Relaxed structures: ZrTiN2

The amount of Hf in ZrTiN2 was varied, by putting it in place of one Ti atom in cells of 32 and 16 atoms. In each cell the atoms and the lattice relaxed.

Hf substituting for Ti in ZrTiN2 (R-3m), 12.5% Hf, relaxed in PBE:
{"group": "R3m", "cell": {"a": 6.299, "c": 30.787}, "sites": [["Hf", "3a", 0, 0, 0.8715], ["N", "3a", 0, 0, 0.0003], ["N", "3a", 0, 0, 0.2445], ["N", "3a", 0, 0, 0.4999], ["N", "3a", 0, 0, 0.7555], ["N", "9b", 0.0034, 0.5017, 0.2453], ["N", "9b", 0.1667, 0.3335, 0.0885], ["N", "9b", 0.1672, 0.3344, 0.3338], ["N", "9b", 0.1696, 0.3393, 0.8324], ["Ti", "3a", 0, 0, 0.1284], ["Ti", "9b", 0.0085, 0.5043, 0.1265], ["Ti", "9b", 0.167, 0.334, 0.2057], ["Zr", "3a", 0, 0, 0.3775], ["Zr", "3a", 0, 0, 0.6224], ["Zr", "9b", 0.1667, 0.3334, 0.7114], ["Zr", "9b", 0.1679, 0.3358, 0.9564]]}

Hf substituting for Ti in ZrTiN2 (R-3m), 25% Hf, relaxed in PBE:
16
Lattice="1.5822 2.7404 0 1.5822 -2.7404 0 0 -1.8269 -20.5758" pbc="T T T"
N 1.582 0.913 -20.468
Zr 1.582 -2.74 -19.128
N 1.582 -0.913 -17.779
Ti 1.582 0.913 -16.584
N 1.582 -2.74 -15.41
Ti 1.582 -0.913 -14.234
N 1.582 0.913 -13.043
Zr 1.582 -2.74 -11.701
N 1.582 -0.913 -10.345
Zr 1.582 0.913 -8.978
N 1.582 -2.74 -7.636
Ti 1.582 -0.913 -6.483
N 1.582 0.913 -5.244
Hf 1.582 -2.74 -3.952
N 1.582 -0.913 -2.658
Zr 1.582 0.913 -1.252
